Magnetic moments of Li2Ni3C (P4332)

The starting structure is that of Li2Pd3B (P4332), with Pd replaced by Ni, and B replaced by C.

Method
VASP relaxed the atoms and the lattice in PBE, with PBE PAW potentials (Li_sv, C, Ni_pv), a 520 eV cutoff, Gaussian smearing of 0.1 eV and 4×4×4 k-points along the computed cell's own vectors. The spins are collinear and spin–orbit coupling is left out, so no moment has an orbital part. An atom's moment is the part within a sphere round it, so the atoms' moments needn't add up to the cell's.

Computing times, on virtual CPUs of a shared Intel Xeon server
Method | k-points | Work | Runs | Total CPU time
PBE (VASP) | 4×4×4 | 1 cell of 24 atoms, relaxed | 4 | 1.8 h
A total includes any relaxation, mostly from another method's geometry, and further runs for band edges, spin states, other properties or references, whose cells and meshes can differ.

The PBE formation energy is against the pure elements, each relaxed by the same method, and has no fitted corrections. In a test on known compounds, such values lay typically 0.05 eV per atom from measured enthalpies, and over 0.18 in one case of ten. It doesn't show whether the crystal is stable against other compounds.

Results
Property | Method and value
Net spin moment of the 24-atom cell | PBE gives 0.00 μB
Formation energy | PBE gives −0.121 eV/atom
Volume | PBE gives 9.75 Å³ per atom

In PBE the state given has no atom with a moment of 0.1 μB or more, and no gap or one of under 0.1 eV. Its spins started with sizes of 1.5 μB on Ni. The crystal was first relaxed from a start with parallel spins, and two other patterns of signs were then tried at that geometry. Both ended with much the same moments as the first. An order that wasn't tried may lie lower. The relaxation kept the symmetry of the atoms and their starting spins. Any distortions of under 0.02 Å were then averaged out.

Structure
The crystal is cubic, P4332 (No. 212), with a = 6.163 Å. These and the sites are of the conventional cell, and the computed one has 24 atoms.

Element | Site | Position | Spin moment in PBE (μB)
Li | 8c | 0.1947, 0.3053, 0.6947 | 0.00
C | 4a | 0.1250, 0.1250, 0.1250 | 0.00
Ni | 12d | 0.0557, 0.3750, 0.3057 | 0.00